Relaxed structures: InAl3As2Sb2

In InAl3As2Sb2, every Sb atom was replaced by P or Bi. Each began in the structure of InAl3As2Sb2, and the atoms and the lattice relaxed within its symmetry.

InAl3As2Sb2 (P3m1), relaxed in PBEsol (VASP):
{"group": "P3m1", "cell": {"a": 4.236, "c": 14.027}, "sites": [["Al", "1a", 0, 0, 0.2346], ["Al", "1c", "2/3", "1/3", 0.0068], ["Al", "1c", "2/3", "1/3", 0.4938], ["As", "1a", 0, 0, 0.9561], ["As", "1c", "2/3", "1/3", 0.1837], ["In", "1a", 0, 0, 0.7685], ["Sb", "1a", 0, 0, 0.4255], ["Sb", "1c", "2/3", "1/3", 0.6831]]}

InAl3As2Sb2 (P3m1), relaxed in rMS-RPBEl (VASP):
{"group": "P3m1", "cell": {"a": 4.27, "c": 14.161}, "sites": [["Al", "1a", 0, 0, 0.2352], ["Al", "1c", "2/3", "1/3", 0.0068], ["Al", "1c", "2/3", "1/3", 0.4942], ["As", "1a", 0, 0, 0.9554], ["As", "1c", "2/3", "1/3", 0.1832], ["In", "1a", 0, 0, 0.7678], ["Sb", "1a", 0, 0, 0.426], ["Sb", "1c", "2/3", "1/3", 0.6834]]}

InAl3As2P2 (P3m1), relaxed in r2SCAN (VASP):
{"group": "P3m1", "cell": {"a": 4.007, "c": 13.19}, "sites": [["Al", "1a", 0, 0, 0.2573], ["Al", "1c", "2/3", "1/3", 0.0071], ["Al", "1c", "2/3", "1/3", 0.4932], ["As", "1a", 0, 0, 0.9451], ["As", "1c", "2/3", "1/3", 0.1939], ["In", "1a", 0, 0, 0.7452], ["P", "1a", 0, 0, 0.4376], ["P", "1c", "2/3", "1/3", 0.6725]]}

InAl3As2P2 (P3m1), relaxed in PBEsol (VASP):
{"group": "P3m1", "cell": {"a": 4.005, "c": 13.166}, "sites": [["Al", "1a", 0, 0, 0.2576], ["Al", "1c", "2/3", "1/3", 0.0067], ["Al", "1c", "2/3", "1/3", 0.4931], ["As", "1a", 0, 0, 0.9445], ["As", "1c", "2/3", "1/3", 0.194], ["In", "1a", 0, 0, 0.7449], ["P", "1a", 0, 0, 0.4383], ["P", "1c", "2/3", "1/3", 0.6729]]}

InAl3As2P2 (P3m1), relaxed in rMS-RPBEl (VASP):
{"group": "P3m1", "cell": {"a": 4.04, "c": 13.283}, "sites": [["Al", "1a", 0, 0, 0.2575], ["Al", "1c", "2/3", "1/3", 0.007], ["Al", "1c", "2/3", "1/3", 0.4931], ["As", "1a", 0, 0, 0.9449], ["As", "1c", "2/3", "1/3", 0.1941], ["In", "1a", 0, 0, 0.745], ["P", "1a", 0, 0, 0.4378], ["P", "1c", "2/3", "1/3", 0.6726]]}

InAl3As2Bi2 (P3m1), relaxed in PBEsol (VASP):
{"group": "P3m1", "cell": {"a": 4.28, "c": 14.32}, "sites": [["Al", "1a", 0, 0, 0.2283], ["Al", "1c", "2/3", "1/3", 0.008], ["Al", "1c", "2/3", "1/3", 0.4929], ["As", "1a", 0, 0, 0.9602], ["As", "1c", "2/3", "1/3", 0.1813], ["Bi", "1a", 0, 0, 0.4209], ["Bi", "1c", "2/3", "1/3", 0.6838], ["In", "1a", 0, 0, 0.7766]]}

InAl3As2Bi2 (P3m1), relaxed in rMS-RPBEl (VASP):
{"group": "P3m1", "cell": {"a": 4.323, "c": 14.435}, "sites": [["Al", "1a", 0, 0, 0.2298], ["Al", "1c", "2/3", "1/3", 0.0076], ["Al", "1c", "2/3", "1/3", 0.4936], ["As", "1a", 0, 0, 0.9588], ["As", "1c", "2/3", "1/3", 0.1811], ["Bi", "1a", 0, 0, 0.4223], ["Bi", "1c", "2/3", "1/3", 0.6845], ["In", "1a", 0, 0, 0.7743]]}

InAl3As2Bi2 (P3m1), held on the lattice of InAl3As2Sb2, relaxed in r2SCAN (VASP):
{"group": "P3m1", "cell": {"a": 4.242, "c": 14.068}, "sites": [["Al", "1a", 0, 0, 0.2293], ["Al", "1c", "2/3", "1/3", 0.0077], ["Al", "1c", "2/3", "1/3", 0.4929], ["As", "1a", 0, 0, 0.9601], ["As", "1c", "2/3", "1/3", 0.1819], ["Bi", "1a", 0, 0, 0.4217], ["Bi", "1c", "2/3", "1/3", 0.6832], ["In", "1a", 0, 0, 0.7752]]}

InAl3As2Bi2 (P3m1), held on the lattice of InAl3As2Sb2, relaxed in PBEsol (VASP):
{"group": "P3m1", "cell": {"a": 4.238, "c": 14.017}, "sites": [["Al", "1a", 0, 0, 0.2269], ["Al", "1c", "2/3", "1/3", 0.0076], ["Al", "1c", "2/3", "1/3", 0.4922], ["As", "1a", 0, 0, 0.962], ["As", "1c", "2/3", "1/3", 0.1823], ["Bi", "1a", 0, 0, 0.4203], ["Bi", "1c", "2/3", "1/3", 0.6836], ["In", "1a", 0, 0, 0.7772]]}

InAl3As2Bi2 (P3m1), held on the lattice of InAl3As2Sb2, relaxed in rMS-RPBEl (VASP):
{"group": "P3m1", "cell": {"a": 4.272, "c": 14.156}, "sites": [["Al", "1a", 0, 0, 0.2287], ["Al", "1c", "2/3", "1/3", 0.0072], ["Al", "1c", "2/3", "1/3", 0.4931], ["As", "1a", 0, 0, 0.9602], ["As", "1c", "2/3", "1/3", 0.1817], ["Bi", "1a", 0, 0, 0.4216], ["Bi", "1c", "2/3", "1/3", 0.6842], ["In", "1a", 0, 0, 0.7753]]}
